Relaxed structures: Bi2O2Se

A uniaxial stress strained Bi2O2Se along [001]. Positive strain is tensile. The atoms and the rest of the lattice relaxed, so that the only stress is the imposed one.

Bi2O2Se (I4/mmm), -0.8% uniaxial strain along [001], relaxed in PBEsol (VASP):
{"group": "I4/mmm", "cell": {"a": 3.88, "c": 12.051}, "sites": [["Bi", "4e", 0, 0, 0.3546], ["O", "4d", 0, 0.5, 0.25], ["Se", "2a", 0, 0, 0]]}

Bi2O2Se (I4/mmm), -1.6% uniaxial strain along [001], relaxed in PBEsol (VASP):
{"group": "I4/mmm", "cell": {"a": 3.887, "c": 11.954}, "sites": [["Bi", "4e", 0, 0, 0.3549], ["O", "4d", 0, 0.5, 0.25], ["Se", "2a", 0, 0, 0]]}

Bi2O2Se (I4/mmm), -2.4% uniaxial strain along [001], relaxed in PBEsol (VASP):
{"group": "I4/mmm", "cell": {"a": 3.894, "c": 11.857}, "sites": [["Bi", "4e", 0, 0, 0.3551], ["O", "4d", 0, 0.5, 0.25], ["Se", "2a", 0, 0, 0]]}

Bi2O2Se (I4/mmm), -2.4% uniaxial strain along [001], other dimensions held, relaxed in PBEsol (VASP):
{"group": "I4/mmm", "cell": {"a": 3.874, "c": 11.857}, "sites": [["Bi", "4e", 0, 0, 0.3556], ["O", "4d", 0, 0.5, 0.25], ["Se", "2a", 0, 0, 0]]}
